Trigonal CsMnOsO6 from first principles

This crystal was derived from CsMnOsO6 (P312) by rearranging the Mn and Os atoms into a pattern of space group P-31m.

Method
We optimised the atoms and lattice with plane-wave r2SCAN in VASP, keeping the symmetry. For comparison we relaxed it with PBEsol (Quantum ESPRESSO).

Computing times, on virtual CPUs of a shared Intel Xeon server
Method | k-points | One run
r2SCAN (VASP) | 8×8×3 | not given
r2SCAN (GPAW) | 8×8×3 | 3.9 h on 8 CPUs
PBEsol (Quantum ESPRESSO) | 8×8×3 | not given
MS-PBEl (VASP) | 8×8×3 | not given
One run is the wall time to compute the 18-atom cell from scratch, at fixed geometry with those k-points, plus any analysis of its bands, orbitals and charges, which differs between methods.

r2SCAN tends to overstate a metal's moments. r2SCAN often misses the gap of magnetic compounds like this one. The formation energy's elemental references include antiferromagnetic fcc Mn. The density of states is a broadened average over interpolated bands, and can be 20% or more from the value at the Fermi level itself. The spins were started parallel, and another order may lie lower.

Structure
The crystal is trigonal (P-31m). Its primitive cell in extended XYZ format, in Å:
18
Lattice="5.1575 0 0 -2.5788 4.4666 0 0 0 13.0339" pbc="T T T"
O -0.33 4.464 4.335
O -0.595 4.464 10.818
O 4.033 1.945 4.335
O 4.166 1.715 10.818
O 1.454 2.516 4.335
O 1.587 2.746 10.818
O 3.703 2.516 2.182
O 3.571 2.746 8.733
O 0.33 4.464 2.182
O 0.595 4.464 8.733
O 1.124 1.945 2.182
O 0.992 1.715 8.733
Mn 0 2.975 3.258
Mn 2.579 1.486 3.258
Os 0 2.975 9.775
Os 2.579 1.486 9.775
Cs 2.579 4.464 0.287
Cs 2.579 4.464 6.23

Properties
Property | Method and value
Formation energy (eV/atom) | r2SCAN gives −1.355, PBEsol gives −1.345
Spin moment per atom (μB) | r2SCAN gives 0.23, PBEsol gives 0.19
Volume per atom (Å³) | r2SCAN gives 16.68, PBEsol gives 16.22
Density of states within 0.4 eV of E_F (states/eV per atom) | r2SCAN gives 0.37, PBEsol gives 0.39

It has no band gap in r2SCAN, and the states at the Fermi level are mainly Os d and O p.

Stability
At 0 K, the machine-learned potential CHGNet 0.3.0 finds it unstable against strain. In r2SCAN another ordering, of space group P312, lies 169 meV/atom lower.